Computed properties of K2SeS2 (Cmc21)

This crystal was modelled from K2S3 (Cmc21) by replacing 33.3% of the S by Se in an ordered pattern.

We optimised the atoms and lattice with plane-wave PBEsol, keeping the symmetry. We then ran the hybrid HSE06+D3(BJ) on the result. For comparison we relaxed it with the machine-learned potential PET-MAD-S 1.6.

Computing times, on virtual CPUs of a shared Intel Xeon (Granite Rapids) server
Method | k-points | One run
PBEsol | 4×4×3 | 60 s on 1 CPU
r2SCAN+D3(BJ) | 4×4×3 | 32 s on 1 CPU
HSE06+D3(BJ) | 2×2×2 | 1.8 min on 1 CPU
PET-MAD-S 1.6 | n/a | under 1 s on 1 CPU
One run is the wall time to compute the 10-atom cell from scratch, at fixed geometry with those k-points, plus any analysis of its bands, orbitals and charges, which differs between methods.

The HSE06+D3(BJ) k-mesh misses a band edge, which was reached by a step of 0.10 eV along the PBEsol bands. The formation energy's elemental references include the S8 molecule.

data_K2SeS2
_symmetry_space_group_name_H-M 'Cmc21'
_symmetry_Int_Tables_number 36
_cell_length_a 7.23
_cell_length_b 10.053
_cell_length_c 7.301
_cell_angle_alpha 90
_cell_angle_beta 90
_cell_angle_gamma 90
loop_
_atom_site_label
_atom_site_fract_x
_atom_site_fract_y
_atom_site_fract_z
S1 0.2422 0.1623 0.4916
Se1 0 0.2146 0.6731
K1 0 0.4224 0.3308
K2 0 0.1003 0.1222

Property | PBEsol | HSE06+D3(BJ) | PET-MAD-S 1.6
Band gap (eV) | 0.97 | 1.87 | n/a
Formation energy (eV/atom) | −0.831 | n/a | −0.992
Volume per atom (Å³) | 26.53 | n/a | 28.11
Bulk modulus (GPa) | 20 | n/a | 19
Harmonic-mean electron mass (m_e) | 0.595 | n/a | n/a

In PBEsol the gap is indirect; the valence edge is mainly S p and Se p; the conduction edge is mainly Se p and S p.

At 0 K, PBEsol finds no imaginary vibration at the zone centre. Its PBEsol energy of mixing from K2S3 and K2Se3 in the Cmc21 structure is −6 meV/atom.